Monoclinic Rh3AgGa2 from first principles

Rh3AgGa2 was derived from Rh3PtGa2 (P2/m) by replacing Pt by Ag.

Structure relaxed by r2SCAN in our DFT code. Relaxed separately: the hybrid HSE06 (our DFT code), PBEsol (our DFT code) and the machine-learned potential SevenNet-l3i5.

Computing times, on virtual CPUs of a shared AMD EPYC server
Method | k-points | One run
r2SCAN (our DFT code) | 8×13×6 | 97 s on 1 CPU
r2SCAN (VASP) | 8×13×6 | not given
PBEsol (our DFT code) | 8×13×6 | 61 s on 1 CPU
r2SCAN+SOC (our DFT code) | 8×13×6 | 91 s on 2 CPUs
HSE06 (our DFT code) | 7×11×5 | 60 s on 4 CPUs
HISS (our DFT code) | 7×11×5 | 54 s on 4 CPUs
SevenNet-l3i5 | n/a | under 1 s on 1 CPU
PBEsol+DMFT (w2dynamics) | 12×8×6 | not given
One run is the wall time to compute the 6-atom cell from scratch, at fixed geometry with those k-points, plus any analysis of its bands, orbitals and charges, which differs between methods. DMFT's k-points and times are for primitive cells, which can have fewer atoms, and one run covers its bands and all the iterations of its loop.

To within 0.02 Å, the relaxed crystal has the higher symmetry Cmmm. In a test of crystals so near a higher symmetry, about one in twenty had stopped over 1 meV per atom short of its minimum. HSE06 tends to make a metal's bands too wide and its moments too large, so a GGA is often nearer to measurement. The density of states is a broadened average over interpolated bands, and can be 20% or more from the value at the Fermi level itself.

The crystal is monoclinic (P2/m). Its primitive cell in extended XYZ format, in Å:
6
Lattice="4.3765 0 -0.4186 0 2.9905 0 -1.5678 0 6.6504" pbc="T T T"
Ga 0.202 1.495 2.08
Ga 2.607 1.495 4.152
Rh 0 0 0
Rh 0.398 0 4.147
Rh 2.411 0 2.085
Ag 2.188 1.495 -0.209

Property | Method and value
Formation energy (eV/atom) | r2SCAN gives −0.413, HSE06 gives −0.550, PBEsol gives −0.399, SevenNet-l3i5 gives −0.407
Volume per atom (Å³) | r2SCAN gives 14.18, HSE06 gives 14.16, PBEsol gives 13.97, SevenNet-l3i5 gives 14.76
Bulk modulus (GPa) | PBEsol gives 203, SevenNet-l3i5 gives 173
Density of states at E_F (states/eV per atom) | r2SCAN gives 0.52, HSE06 gives 0.36, PBEsol gives 0.54
Shear modulus (GPa) | PBEsol gives 56, SevenNet-l3i5 gives 42
Debye temperature from elasticity (K) | PBEsol gives 315, SevenNet-l3i5 gives 275
Highest phonon at Γ (cm⁻¹) | r2SCAN gives 268, PBEsol gives 273, SevenNet-l3i5 gives 237

It has no band gap in r2SCAN, and the states at the Fermi level are mainly Rh d. It has none in HSE06 or HISS either. Dynamical mean-field theory (PBEsol+DMFT in w2dynamics; U = 4.5 eV and J = 0.67 eV on Rh d) describes the paramagnet at 600 K. Such results depend on U and J. The paramagnet is a Fermi liquid. It has a mass enhancement of 1.2 and no large unscreened d moment.

At 0 K, r2SCAN finds no imaginary vibration at the zone centre.